Trigonal Ti3Al3CN5 from first principles

This crystal was built from Ti3Cr3CN5 (P3m1; itself made from TiN by substitution) by replacing Cr by Al.

How was it computed?
r2SCAN: meta-GGA DFT (VASP), gave the structure
HSE06: hybrid DFT (VASP), at the r2SCAN geometry
MACE-MPA-0: machine-learned potential, relaxed for itself

Computing times, on virtual CPUs of a shared Intel Xeon server
Method | k-points | One run
r2SCAN (VASP) | 12×12×2 | not given
r2SCAN (GPAW) | 12×12×2 | 2.4 min on 8 CPUs
TASK (VASP) | 12×12×2 | not given
HSE06 (VASP) | 12×12×2 | not given
MACE-MPA-0 | n/a | under 1 s on 1 CPU
One run is the wall time to compute the 12-atom cell from scratch, at fixed geometry with those k-points, plus any analysis of its bands, orbitals and charges, which differs between methods. HSE06 (VASP) takes its exact exchange from every second k-point along each axis.

The formation energy's elemental references include diamond-cubic C. HSE06 tends to make a metal's bands too wide and its moments too large, so a GGA is often nearer to measurement. The density of states is a broadened average over interpolated bands, and can be 20% or more from the value at the Fermi level itself.

Where are the atoms?
Trigonal, P3m1 (No. 156), with a = 2.946 Å, c = 14.489 Å
C 1b (1/3, 2/3, 0.4222)
N 1c (2/3, 1/3, 0.0795), 1a (0, 0, 0.2498), 1c (2/3, 1/3, 0.5899), 1a (0, 0, 0.7497), 1b (1/3, 2/3, 0.9072)
Ti 1a (0, 0, 0.9976), 1b (1/3, 2/3, 0.1642), 1c (2/3, 1/3, 0.3403)
Al 1a (0, 0, 0.5057), 1b (1/3, 2/3, 0.6667), 1c (2/3, 1/3, 0.8272)

What does the calculation predict?
Property | r2SCAN | HSE06 | MACE-MPA-0
Formation energy (eV/atom) | −1.494 | n/a | −1.244
Volume per atom (Å³) | 9.08 | n/a | 9.26
Bulk modulus (GPa) | n/a | n/a | 230
Density of states within 0.4 eV of E_F (states/eV per atom) | 0.19 | 0.14 | n/a

It has no band gap in r2SCAN, and the states at the Fermi level are mainly Ti d. It has none in HSE06 either.

What is known of its stability?
At 0 K, MACE-MPA-0 finds no imaginary vibration in a supercell of 48 atoms.